Relaxed structures: AgCuCdSiS4

In AgCuCdSiS4, one Cd atom in 4 was replaced by Sb, Au or Tl. All runs used one cell of 32 atoms, in which the atoms and the lattice relaxed.

AgCuCdSiS4 (I-4), relaxed in r2SCAN+rVV10:
{"group": "I-4", "cell": {"a": 5.538, "c": 10.58}, "sites": [["Ag", "2a", 0, 0, 0], ["Cd", "2c", 0, 0.5, 0.25], ["Cu", "2b", 0, 0, 0.5], ["S", "8g", 0.1996, 0.264, 0.6286], ["Si", "2d", 0, 0.5, 0.75]]}

Sb substituting for Cd in AgCuCdSiS4 (I-4), 1 in 4, spin-polarized, relaxed in r2SCAN:
{"group": "I-4", "cell": {"a": 8.048, "c": 20.609}, "sites": [["Ag", "8g", 0.2454, 0.753, 0.6233], ["Cd", "2a", 0, 0, 0], ["Cd", "2c", 0, 0.5, 0.25], ["Cd", "2d", 0, 0.5, 0.75], ["Cu", "8g", 0.248, 0.25, 0.1263], ["S", "8g", 0.0156, 0.7835, 0.8109], ["S", "8g", 0.0177, 0.7834, 0.3106], ["S", "8g", 0.018, 0.2829, 0.0616], ["S", "8g", 0.0228, 0.2945, 0.5619], ["Sb", "2b", 0, 0, 0.5], ["Si", "4e", 0, 0, 0.2498], ["Si", "4f", 0, 0.5, 0.0012]]}

Sb substituting for Cd in AgCuCdSiS4 (I-4), 1 in 4, spin-polarized, relaxed in PBEsol (doubtful):
{"group": "I-4", "cell": {"a": 7.956, "c": 20.505}, "sites": [["Ag", "8g", 0.246, 0.2483, 0.3764], ["Cd", "2a", 0, 0, 0], ["Cd", "2c", 0, 0.5, 0.25], ["Cd", "2d", 0, 0.5, 0.75], ["Cu", "8g", 0.248, 0.2506, 0.1264], ["S", "8g", 0.0143, 0.7813, 0.8121], ["S", "8g", 0.0167, 0.7814, 0.3114], ["S", "8g", 0.0176, 0.2809, 0.0622], ["S", "8g", 0.02, 0.2918, 0.5639], ["Sb", "2b", 0, 0, 0.5], ["Si", "4e", 0, 0, 0.2496], ["Si", "4f", 0, 0.5, 0.0008]]}

Sb substituting for Cd in AgCuCdSiS4 (I-4), 1 in 4, spin-polarized, relaxed in r2SCAN+rVV10 (doubtful):
{"group": "I-4", "cell": {"a": 8.012, "c": 20.491}, "sites": [["Ag", "8g", 0.2463, 0.2477, 0.3764], ["Cd", "2a", 0, 0, 0], ["Cd", "2c", 0, 0.5, 0.25], ["Cd", "2d", 0, 0.5, 0.75], ["Cu", "8g", 0.2484, 0.2506, 0.1264], ["S", "8g", 0.0155, 0.7829, 0.8113], ["S", "8g", 0.0178, 0.7829, 0.3106], ["S", "8g", 0.0187, 0.2826, 0.0616], ["S", "8g", 0.0213, 0.293, 0.5628], ["Sb", "2b", 0, 0, 0.5], ["Si", "4e", 0, 0, 0.2496], ["Si", "4f", 0, 0.5, 0.0008]]}

Au substituting for Cd in AgCuCdSiS4 (I-4), 1 in 4, relaxed in r2SCAN:
{"group": "I-4", "cell": {"a": 7.854, "c": 21.179}, "sites": [["Ag", "8g", 0.2413, 0.7526, 0.6236], ["Au", "2b", 0, 0, 0.5], ["Cd", "2a", 0, 0, 0], ["Cd", "2c", 0, 0.5, 0.25], ["Cd", "2d", 0, 0.5, 0.75], ["Cu", "8g", 0.2429, 0.252, 0.6234], ["S", "8g", 0.0167, 0.7815, 0.8115], ["S", "8g", 0.0174, 0.2812, 0.0623], ["S", "8g", 0.019, 0.2801, 0.5564], ["S", "8g", 0.0197, 0.7834, 0.3102], ["Si", "4e", 0, 0, 0.2492], ["Si", "4f", 0, 0.5, 0.0021]]}

Au substituting for Cd in AgCuCdSiS4 (I-4), 1 in 4, relaxed in PBEsol:
{"group": "I-4", "cell": {"a": 7.782, "c": 20.972}, "sites": [["Ag", "8g", 0.2425, 0.7517, 0.624], ["Au", "2b", 0, 0, 0.5], ["Cd", "2a", 0, 0, 0], ["Cd", "2c", 0, 0.5, 0.25], ["Cd", "2d", 0, 0.5, 0.75], ["Cu", "8g", 0.2439, 0.2512, 0.6234], ["S", "8g", 0.0161, 0.2793, 0.063], ["S", "8g", 0.0163, 0.7794, 0.8126], ["S", "8g", 0.0174, 0.2768, 0.5575], ["S", "8g", 0.0185, 0.7812, 0.3113], ["Si", "4e", 0, 0, 0.2492], ["Si", "4f", 0, 0.5, 0.0016]]}

Au substituting for Cd in AgCuCdSiS4 (I-4), 1 in 4, relaxed in r2SCAN+rVV10:
{"group": "I-4", "cell": {"a": 7.83, "c": 21.015}, "sites": [["Ag", "8g", 0.241, 0.7527, 0.6237], ["Au", "2b", 0, 0, 0.5], ["Cd", "2a", 0, 0, 0], ["Cd", "2c", 0, 0.5, 0.25], ["Cd", "2d", 0, 0.5, 0.75], ["Cu", "8g", 0.2428, 0.252, 0.6235], ["S", "8g", 0.0166, 0.781, 0.8118], ["S", "8g", 0.0172, 0.2807, 0.0627], ["S", "8g", 0.019, 0.2796, 0.5565], ["S", "8g", 0.0198, 0.783, 0.3104], ["Si", "4e", 0, 0, 0.2491], ["Si", "4f", 0, 0.5, 0.0023]]}

Tl substituting for Cd in AgCuCdSiS4 (I-4), 1 in 4, relaxed in r2SCAN:
{"group": "I-4", "cell": {"a": 7.982, "c": 20.968}, "sites": [["Ag", "8g", 0.2424, 0.75, 0.1248], ["Cd", "2a", 0, 0, 0], ["Cd", "2c", 0, 0.5, 0.25], ["Cd", "2d", 0, 0.5, 0.75], ["Cu", "8g", 0.2457, 0.2488, 0.126], ["S", "8g", 0.0175, 0.785, 0.8095], ["S", "8g", 0.0176, 0.7819, 0.3112], ["S", "8g", 0.0181, 0.2959, 0.5676], ["S", "8g", 0.0199, 0.2849, 0.0586], ["Si", "4e", 0, 0, 0.2514], ["Si", "4f", 0, 0.5, 0.5032], ["Tl", "2b", 0, 0, 0.5]]}

Tl substituting for Cd in AgCuCdSiS4 (I-4), 1 in 4, relaxed in PBEsol:
{"group": "I-4", "cell": {"a": 7.9, "c": 20.813}, "sites": [["Ag", "8g", 0.2435, 0.7499, 0.125], ["Cd", "2a", 0, 0, 0], ["Cd", "2c", 0, 0.5, 0.25], ["Cd", "2d", 0, 0.5, 0.75], ["Cu", "8g", 0.2455, 0.2492, 0.126], ["S", "8g", 0.0164, 0.7828, 0.8106], ["S", "8g", 0.0165, 0.7798, 0.3122], ["S", "8g", 0.0169, 0.2941, 0.5682], ["S", "8g", 0.0184, 0.2825, 0.0599], ["Si", "4e", 0, 0, 0.2513], ["Si", "4f", 0, 0.5, 0.5027], ["Tl", "2b", 0, 0, 0.5]]}

Tl substituting for Cd in AgCuCdSiS4 (I-4), 1 in 4, relaxed in r2SCAN+rVV10:
{"group": "I-4", "cell": {"a": 7.958, "c": 20.782}, "sites": [["Ag", "8g", 0.242, 0.7501, 0.1248], ["Cd", "2a", 0, 0, 0], ["Cd", "2c", 0, 0.5, 0.25], ["Cd", "2d", 0, 0.5, 0.75], ["Cu", "8g", 0.2453, 0.249, 0.1261], ["S", "8g", 0.0173, 0.7814, 0.3116], ["S", "8g", 0.0174, 0.7846, 0.8098], ["S", "8g", 0.0179, 0.2953, 0.568], ["S", "8g", 0.0201, 0.2845, 0.0587], ["Si", "4e", 0, 0, 0.2514], ["Si", "4f", 0, 0.5, 0.5033], ["Tl", "2b", 0, 0, 0.5]]}
